Relaxed structures: Ge4SSe3

The amount of Te in a sheet of Ge4SSe3 was varied, by putting it in place of one Se atom (site 1 of 2) in cells of 32 and 16 atoms. In each cell the atoms and the in-plane lattice relaxed.

Te substituting for Se (site 1 of 2) in a sheet of Ge4SSe3, 8.33% Te, relaxed in PBEsol (GPAW):
32
Lattice="-11.2924 -0.5609 0 1.0062 -11.2571 0 0 0 15.7702" pbc="T T F"
Se -5.5 -10.776 6.528
Se 0.15 -10.51 6.523
Se -6.016 -5.153 6.524
Se -0.375 -4.859 6.54
Ge -8.483 -10.674 6.684
Ge -2.839 -10.399 6.668
S -8.517 -8.161 6.682
S -2.873 -7.897 6.682
Ge -6.029 -7.847 6.67
Ge -0.377 -7.583 6.673
Ge -9.003 -5.026 6.69
Ge -3.342 -4.774 6.679
S -9.033 -2.519 6.709
S -3.363 -2.268 6.675
Ge -6.531 -2.219 6.671
Ge -0.876 -1.957 6.765
Ge -5.657 -10.642 9.008
Ge -0.018 -10.365 8.996
Ge -8.745 -7.955 9.035
Ge -3.109 -7.692 9.036
Ge -6.17 -5.026 9.002
Ge -0.525 -4.859 9.022
Ge -3.618 -2.054 9.019
Se -6.234 -2.351 9.148
Ge -9.138 -2.306 9.07
Se -8.303 -10.934 9.168
Se -2.661 -10.681 9.151
Se -5.731 -7.974 9.153
Se -0.08 -7.693 9.152
Se -8.827 -5.313 9.166
Se -3.182 -5.058 9.161
Te -0.609 -2.055 9.456

Te substituting for Se (site 1 of 2) in a sheet of Ge4SSe3, 16.7% Te, relaxed in PBEsol (GPAW):
16
Lattice="6.1731 -5.3646 0 5.1585 5.9224 0 0 0 15.7702" pbc="T T F"
Se 4.792 1.055 6.518
Se 10.461 1.312 6.502
S 2.282 -1.984 6.694
Ge 4.771 -1.674 6.655
S 7.963 -1.715 6.665
Ge 1.804 1.147 6.664
Ge 7.459 1.444 6.662
Ge 4.258 3.971 6.722
Ge 7.702 -1.487 9.016
Ge 4.623 1.067 9.015
Ge 10.28 1.462 8.99
Ge 2.158 -1.758 9.061
Se 5.078 -1.791 9.149
Se 1.99 0.863 9.16
Se 7.651 1.143 9.152
Te 4.549 3.865 9.43
